Computed properties of Ti6CoPd (Pm-3)

Ti6CoPd was derived from V6RhPd (Pm-3) by replacing V by Ti, then replacing Rh by Co.

How was it computed?
Our DFT code relaxed the cell in PBEsol, with our DFT code's soft PAW datasets, plane waves to 420 eV, Gaussian smearing of 0.1 eV. A copy was also relaxed with the hybrid HSE06 (our DFT code) and the machine-learned potential MACE-MPA-0.

Computing times, on virtual CPUs of a shared AMD EPYC server
Method | k-points | One run
PBEsol (our DFT code) | 8×8×8 | 30 s on 1 CPU
r2SCAN (our DFT code) | 8×8×8 | 29 s on 1 CPU
MS-PBEl (VASP) | 8×8×8 | not given
HSE12s (our DFT code) | 7×7×7 | 44 s on 6 CPUs
HSE06 (our DFT code) | 7×7×7 | 39 s on 6 CPUs
MACE-MPA-0 | n/a | under 1 s on 1 CPU
One run is the wall time to compute the 8-atom cell from scratch, at fixed geometry with those k-points, plus any analysis of its bands, orbitals and charges, which differs between methods.

PBEsol: This metal's shear constants change too much with the k-mesh or smearing to give. The properties listed below are for a state with no moment on Co. HSE06 tends to make a metal's bands too wide and its moments too large, so a GGA is often nearer to measurement. The density of states is a broadened average over interpolated bands, and can be 20% or more from the value at the Fermi level itself.

Where are the atoms?
data_Ti6CoPd
_symmetry_space_group_name_H-M 'Pm-3'
_symmetry_Int_Tables_number 200
_cell_length_a 4.925
_cell_length_b 4.925
_cell_length_c 4.925
_cell_angle_alpha 90
_cell_angle_beta 90
_cell_angle_gamma 90
loop_
_atom_site_label
_atom_site_fract_x
_atom_site_fract_y
_atom_site_fract_z
Ti1 0 0.5 0.2426
Co1 0 0 0
Pd1 0.5 0.5 0.5

What does the calculation predict?
Property | Method and value
Formation energy (eV/atom) | PBEsol gives −0.264, HSE06 gives −0.113, MACE-MPA-0 gives −0.245
Volume per atom (Å³) | PBEsol gives 14.93, HSE06 gives 15.20, MACE-MPA-0 gives 15.37
Bulk modulus (GPa) | MACE-MPA-0 gives 134
Density of states at E_F (states/eV per atom) | PBEsol gives 1.44, HSE06 gives 0.93
Highest phonon at Γ (cm⁻¹) | PBEsol gives 298, HSE06 gives 284, MACE-MPA-0 gives 276

It has no band gap in PBEsol, and the states at the Fermi level are mainly Ti d. It has none in HSE12s or HSE06 either.

What is known of its stability?
At 0 K, MACE-MPA-0 finds no imaginary vibration in a supercell of 64 atoms.